Relaxed structures: PtClBr3

In PtClBr3, every Pt atom was replaced by Ti, Sn or Ir. Each began in the structure of PtClBr3, and the atoms and the lattice relaxed within its symmetry.

PtClBr3 (Cc), relaxed in rVV10:
{"group": "Cc", "cell": {"a": 7.285, "b": 14.194, "c": 6.257, "beta": 123.78}, "sites": [["Br", "4a", 0.4917, 0.3141, 0.9872], ["Br", "4a", 0.4954, 0.1824, 0.5109], ["Br", "4a", 0.4993, 0.4315, 0.49], ["Cl", "4a", 0.023, 0.4299, 0.5082], ["Pt", "4a", 0.2488, 0.3139, 0.4992]]}

PtClBr3 (Cc), relaxed in HSE06+D3(BJ):
{"group": "Cc", "cell": {"a": 7.184, "b": 14.149, "c": 6.265, "beta": 124.84}, "sites": [["Br", "4a", 0.0028, 0.314, 0.0216], ["Br", "4a", 0.4913, 0.3133, 0.9778], ["Br", "4a", 0.493, 0.4296, 0.4959], ["Cl", "4a", 0.0217, 0.425, 0.5003], ["Pt", "4a", 0.2494, 0.3122, 0.4998]]}

TiClBr3 (Cc), relaxed in r2SCAN+D3(BJ):
{"group": "Cc", "cell": {"a": 7.303, "b": 14.905, "c": 6.256, "beta": 122.65}, "sites": [["Br", "4a", 0.2309, 0.0554, 0.4692], ["Br", "4a", 0.2526, 0.3178, 0.498], ["Br", "4a", 0.2713, 0.4431, 0.0278], ["Cl", "4a", 0.232, 0.1773, 0.0026], ["Ti", "4a", 0.0004, 0.0826, 0.998]]}

TiClBr3 (Cc), relaxed in rVV10:
{"group": "Cc", "cell": {"a": 7.281, "b": 14.836, "c": 6.288, "beta": 122.98}, "sites": [["Br", "4a", 0.2363, 0.0561, 0.4726], ["Br", "4a", 0.2475, 0.3155, 0.4999], ["Br", "4a", 0.2672, 0.4414, 0.0231], ["Cl", "4a", 0.2357, 0.1813, 0.0028], ["Ti", "4a", 0.0006, 0.0851, 0.9971]]}

TiClBr3 (Cc), relaxed in HSE06+D3(BJ):
{"group": "Cc", "cell": {"a": 7.193, "b": 14.676, "c": 6.193, "beta": 122.66}, "sites": [["Br", "4a", 0.2333, 0.0558, 0.4718], ["Br", "4a", 0.2505, 0.3176, 0.4984], ["Br", "4a", 0.2695, 0.4424, 0.0249], ["Cl", "4a", 0.2335, 0.1782, 0.0026], ["Ti", "4a", 0.0006, 0.0824, 0.9978]]}

SnClBr3 (Cc), relaxed in r2SCAN+D3(BJ):
{"group": "Cc", "cell": {"a": 7.515, "b": 14.944, "c": 6.54, "beta": 123.03}, "sites": [["Br", "4a", 0.2366, 0.0574, 0.4823], ["Br", "4a", 0.2426, 0.3147, 0.4968], ["Br", "4a", 0.2663, 0.439, 0.0153], ["Cl", "4a", 0.2422, 0.1804, 0.0033], ["Sn", "4a", 0.4996, 0.4199, 0.4977]]}

SnClBr3 (Cc), relaxed in rVV10:
{"group": "Cc", "cell": {"a": 7.527, "b": 14.872, "c": 6.604, "beta": 124.2}, "sites": [["Br", "4a", 0.2347, 0.3111, 0.4968], ["Br", "4a", 0.2465, 0.0586, 0.4932], ["Br", "4a", 0.2577, 0.4358, 0.004], ["Cl", "4a", 0.2485, 0.1862, 0.0056], ["Sn", "4a", 0.4999, 0.4166, 0.496]]}

SnClBr3 (Cc), relaxed in HSE06+D3(BJ):
{"group": "Cc", "cell": {"a": 7.432, "b": 14.791, "c": 6.473, "beta": 123.32}, "sites": [["Br", "4a", 0.2383, 0.0573, 0.4847], ["Br", "4a", 0.2401, 0.3144, 0.497], ["Br", "4a", 0.2646, 0.4387, 0.0123], ["Cl", "4a", 0.2448, 0.1815, 0.0043], ["Sn", "4a", 0.4996, 0.4191, 0.4971]]}

IrClBr3 (Cc), spin-polarized, relaxed in rVV10 (doubtful):
{"group": "Cc", "cell": {"a": 7.151, "b": 14.191, "c": 6.258, "beta": 124.13}, "sites": [["Br", "4a", 0.4941, 0.3109, 0.9854], ["Br", "4a", 0.4944, 0.1851, 0.5088], ["Br", "4a", 0.4986, 0.436, 0.4918], ["Cl", "4a", 0.023, 0.433, 0.5125], ["Ir", "4a", 0.2481, 0.319, 0.497]]}

IrClBr3 (Cc), spin-polarized, relaxed in HSE06+D3(BJ):
{"group": "Cc", "cell": {"a": 7.124, "b": 13.996, "c": 6.288, "beta": 124.35}, "sites": [["Br", "4a", 0.4925, 0.4313, 0.4907], ["Br", "4a", 0.4981, 0.3135, 0.9763], ["Br", "4a", 0.4989, 0.1851, 0.522], ["Cl", "4a", 0.0189, 0.4249, 0.5076], ["Ir", "4a", 0.2498, 0.3169, 0.4989]]}

SnClBr3 (Cc), held on the lattice of PtClBr3, relaxed in r2SCAN+D3(BJ):
{"group": "Cc", "cell": {"a": 7.27, "b": 14.305, "c": 6.332, "beta": 124.94}, "sites": [["Br", "4a", 0.0025, 0.1906, 0.5035], ["Br", "4a", 0.0128, 0.0592, 0.9937], ["Br", "4a", 0.4918, 0.1859, 0.4945], ["Cl", "4a", 0.0041, 0.4381, 0.5068], ["Sn", "4a", 0.247, 0.3337, 0.4971]]}

SnClBr3 (Cc), held on the lattice of PtClBr3, relaxed in rVV10:
{"group": "Cc", "cell": {"a": 7.285, "b": 14.195, "c": 6.257, "beta": 123.78}, "sites": [["Br", "4a", 0.0037, 0.189, 0.5131], ["Br", "4a", 0.0187, 0.0565, 0.9917], ["Br", "4a", 0.489, 0.1826, 0.4846], ["Cl", "4a", 0.0015, 0.4427, 0.5108], ["Sn", "4a", 0.2453, 0.3353, 0.4955]]}

SnClBr3 (Cc), held on the lattice of PtClBr3, relaxed in HSE06+D3(BJ):
{"group": "Cc", "cell": {"a": 7.183, "b": 14.153, "c": 6.262, "beta": 124.81}, "sites": [["Br", "4a", 0.0026, 0.1907, 0.5045], ["Br", "4a", 0.0149, 0.0588, 0.9935], ["Br", "4a", 0.4913, 0.1858, 0.4931], ["Cl", "4a", 0.0026, 0.4388, 0.5076], ["Sn", "4a", 0.2468, 0.3342, 0.4968]]}
